Relaxed structures: HfTiV2O8

In HfTiV2O8, every O atom was replaced by S or Se. Each began in the structure of HfTiV2O8, and the atoms and the lattice relaxed within its symmetry.

HfTiV2O8 (Cmm2), spin-polarized, relaxed in PBE (VASP):
{"group": "Cmm2", "cell": {"a": 6.526, "b": 6.651, "c": 6.045}, "sites": [["Hf", "2b", 0, 0.5, 0.7484], ["O", "4d", 0.202, 0.5, 0.4816], ["O", "4d", 0.2034, 0.5, 0.0103], ["O", "4e", 0, 0.1882, 0.7506], ["O", "4e", 0, 0.2004, 0.2329], ["Ti", "2a", 0, 0, 0.5226], ["V", "2a", 0, 0, 0.0332], ["V", "2b", 0, 0.5, 0.2448]]}

HfTiV2O8 (Cmm2), spin-polarized, relaxed in r2SCAN (VASP):
{"group": "Cmm2", "cell": {"a": 6.489, "b": 6.593, "c": 6.003}, "sites": [["Hf", "2b", 0, 0.5, 0.7478], ["O", "4d", 0.2014, 0.5, 0.4823], ["O", "4d", 0.2015, 0.5, 0.0127], ["O", "4e", 0, 0.1881, 0.751], ["O", "4e", 0, 0.1989, 0.2359], ["Ti", "2a", 0, 0, 0.5165], ["V", "2a", 0, 0, 0.0281], ["V", "2b", 0, 0.5, 0.2439]]}

HfTiV2O8 (Cmm2), spin-polarized, relaxed in AM05 (SIESTA):
{"group": "Cmm2", "cell": {"a": 6.483, "b": 6.559, "c": 5.961}, "sites": [["Hf", "2b", 0, 0.5, 0.7485], ["O", "4d", 0.201, 0.5, 0.4805], ["O", "4d", 0.2029, 0.5, 0.0148], ["O", "4e", 0, 0.1869, 0.7524], ["O", "4e", 0, 0.2, 0.2376], ["Ti", "2a", 0, 0, 0.5114], ["V", "2a", 0, 0, 0.0248], ["V", "2b", 0, 0.5, 0.245]]}

HfTiV2S8 (Cmm2), spin-polarized, unstable to distortion according to a learned potential, relaxed in r2SCAN (VASP):
{"group": "Cmm2", "cell": {"a": 8.209, "b": 8.224, "c": 6.963}, "sites": [["Hf", "2b", 0, 0.5, 0.2505], ["S", "4d", 0.1909, 0, 0.2442], ["S", "4d", 0.2014, 0, 0.7508], ["S", "4e", 0, 0.296, 0.988], ["S", "4e", 0, 0.2983, 0.5161], ["Ti", "2a", 0, 0, 0.5099], ["V", "2a", 0, 0, 0.9858], ["V", "2b", 0, 0.5, 0.7557]]}

HfTiV2S8 (Cmm2), spin-polarized, unstable to distortion according to a learned potential, relaxed in AM05 (SIESTA) (doubtful):
{"group": "Cmm2", "cell": {"a": 8.195, "b": 8.202, "c": 6.68}, "sites": [["Hf", "2b", 0, 0.5, 0.2509], ["S", "4d", 0.1925, 0, 0.2416], ["S", "4d", 0.203, 0, 0.7559], ["S", "4e", 0, 0.2937, 0.9841], ["S", "4e", 0, 0.2965, 0.5185], ["Ti", "2a", 0, 0, 0.5084], ["V", "2a", 0, 0, 0.9845], ["V", "2b", 0, 0.5, 0.7561]]}

HfTiV2Se8 (Cmm2), spin-polarized, unstable to distortion according to a learned potential, relaxed in r2SCAN (VASP):
{"group": "Cmm2", "cell": {"a": 8.633, "b": 8.657, "c": 7.333}, "sites": [["Hf", "2b", 0, 0.5, 0.2496], ["Se", "4d", 0.1927, 0, 0.2461], ["Se", "4d", 0.2036, 0, 0.7485], ["Se", "4e", 0, 0.2944, 0.9916], ["Se", "4e", 0, 0.2966, 0.5129], ["Ti", "2a", 0, 0, 0.5107], ["V", "2a", 0, 0, 0.9861], ["V", "2b", 0, 0.5, 0.7555]]}

HfTiV2Se8 (Cmm2), spin-polarized, unstable to distortion according to a learned potential, relaxed in AM05 (SIESTA):
{"group": "Cmm2", "cell": {"a": 8.64, "b": 8.668, "c": 7.036}, "sites": [["Hf", "2b", 0, 0.5, 0.2492], ["Se", "4d", 0.1938, 0, 0.2441], ["Se", "4d", 0.2056, 0, 0.7524], ["Se", "4e", 0, 0.2922, 0.9887], ["Se", "4e", 0, 0.2954, 0.5144], ["Ti", "2a", 0, 0, 0.5111], ["V", "2a", 0, 0, 0.985], ["V", "2b", 0, 0.5, 0.7556]]}
